Relaxed structures: InSe

One point defect at a time was put into strained InSe: Se-on-In antisite (site 2 of 2); In interstitial. The perfect cell has 32 atoms. Its lattice was held, and the atoms relaxed.

InSe (P-6m2), under +2% of biaxial strain in the (0001) plane, relaxed in PBE+D3(BJ) (Quantum ESPRESSO):
{"group": "P-6m2", "cell": {"a": 4.105, "c": 16.318}, "sites": [["In", "2g", 0, 0, 0.0857], ["In", "2i", "2/3", "1/3", 0.4143], ["Se", "2g", 0, 0, 0.3383], ["Se", "2h", "1/3", "2/3", 0.1617]]}

A neutral Se-on-In antisite (site 2 of 2) in InSe (P-6m2), under +2% of biaxial strain in the (0001) plane, 32-atom cell, spin-polarized, relaxed in PBE+D3(BJ) (Quantum ESPRESSO):
32
Lattice="4.1047 -7.1095 0 4.1047 7.1095 0 0 0 16.3183" pbc="T T T"
In 4.084 -2.251 1.139
In 6.161 1.245 1.23
In 4.058 4.901 1.387
In 2.166 1.4 1.646
Se 4.091 -4.601 2.53
Se 2.08 -1.097 2.556
Se 6.057 -1.087 2.56
Se 4.285 2.565 2.679
Se 4.07 -2.35 5.498
Se 2.013 1.203 5.518
Se 6.141 1.204 5.512
Se 4.068 4.779 5.527
In 4.079 0.018 6.745
In 6.125 3.576 6.748
In 6.117 -3.532 6.751
In 8.174 0.026 6.791
In 4.073 0.001 9.543
In 6.124 3.547 9.547
In 6.116 -3.568 9.554
In 8.177 0.008 9.599
Se 4.063 -2.373 10.776
Se 2.034 1.182 10.811
Se 6.106 1.193 10.811
Se 4.072 4.714 10.8
Se 1.865 -1.476 13.488
Se 4.268 -4.9 13.6
Se 6.055 -1.201 13.623
Se 3.881 2.234 14.015
In 3.975 -2.563 14.657
In 6.311 1.215 14.751
In 3.981 4.802 14.929
Se 2.9 0.66 15.532

A neutral In interstitial in InSe (P-6m2), under +2% of biaxial strain in the (0001) plane, 32-atom cell, relaxed in PBE+D3(BJ) (Quantum ESPRESSO):
{"group": "P3m1", "cell": {"a": 8.209, "c": 16.318}, "sites": [["In", "1a", 0, 0, 0.2391], ["In", "1a", 0, 0, 0.4364], ["In", "1a", 0, 0, 0.6043], ["In", "1c", "2/3", "1/3", 0.057], ["In", "1c", "2/3", "1/3", 0.8889], ["In", "3d", 0.1684, 0.3368, 0.9042], ["In", "3d", 0.1721, 0.3442, 0.0738], ["In", "3d", 0.5032, 0.0064, 0.5909], ["In", "3d", 0.5067, 0.0134, 0.4208], ["Se", "1b", "1/3", "2/3", 0.1584], ["Se", "1b", "1/3", "2/3", 0.8271], ["Se", "1c", "2/3", "1/3", 0.3348], ["Se", "1c", "2/3", "1/3", 0.6708], ["Se", "3d", 0.1656, 0.3311, 0.3519], ["Se", "3d", 0.1712, 0.3424, 0.6671], ["Se", "3d", 0.3222, 0.1611, 0.8263], ["Se", "3d", 0.3466, 0.1733, 0.1431]]}
